Crystal record: Sb4P3Cl3 (Pm)

The starting structure is that of Sb2Se3 (Pnma), with Se replaced by equal parts of P and Cl in one ordered arrangement.

We optimised the atoms and lattice with plane-wave PBE+D3(BJ), keeping the symmetry. We then ran r2SCAN on the result.

Computing times, on virtual CPUs of a shared Intel Xeon (Granite Rapids) server
Method | k-points | One run
PBE+D3(BJ) | 3×8×3 | 4.7 min on 2 CPUs
r2SCAN | 3×8×3 | 2.5 min on 2 CPUs
One run is the wall time to compute the 20-atom cell from scratch, at fixed geometry with those k-points, plus any analysis of its bands, orbitals and charges, which differs between methods.

The density of states is a broadened average over interpolated bands, and can be 20% or more from the value at the Fermi level itself. The formation energy's elemental references include orthorhombic P.

Method | Formation energy (eV/atom) | Density of states within 0.4 eV of E_F (states/eV per atom)
PBE+D3(BJ) | −0.201 | 0.16
r2SCAN | n/a | 0.12

The crystal is monoclinic (Pm). Its primitive cell in POSCAR format:
Sb4P3Cl3
1.0
11.561 0 0.0298
0 3.8334 0
0.0218 0 11.2603
P Cl Sb
6 6 8
Direct
0.3524 0 0.4592
0.2325 0.5 0.2283
0.7934 0 0.7799
0.2923 0.5 0.7239
0.9633 0.5 0.3687
0.4651 0 0.1164
0.1244 0 0.9715
0.8678 0.5 0.0589
0.604 0.5 0.515
0.7023 0 0.2673
0.0554 0 0.6323
0.5813 0.5 0.8748
0.0813 0 0.1985
0.9343 0.5 0.8275
0.4554 0.5 0.3281
0.4366 0 0.6692
0.3403 0.5 0.0262
0.6898 0 0.9914
0.8372 0 0.4464
0.1909 0.5 0.5165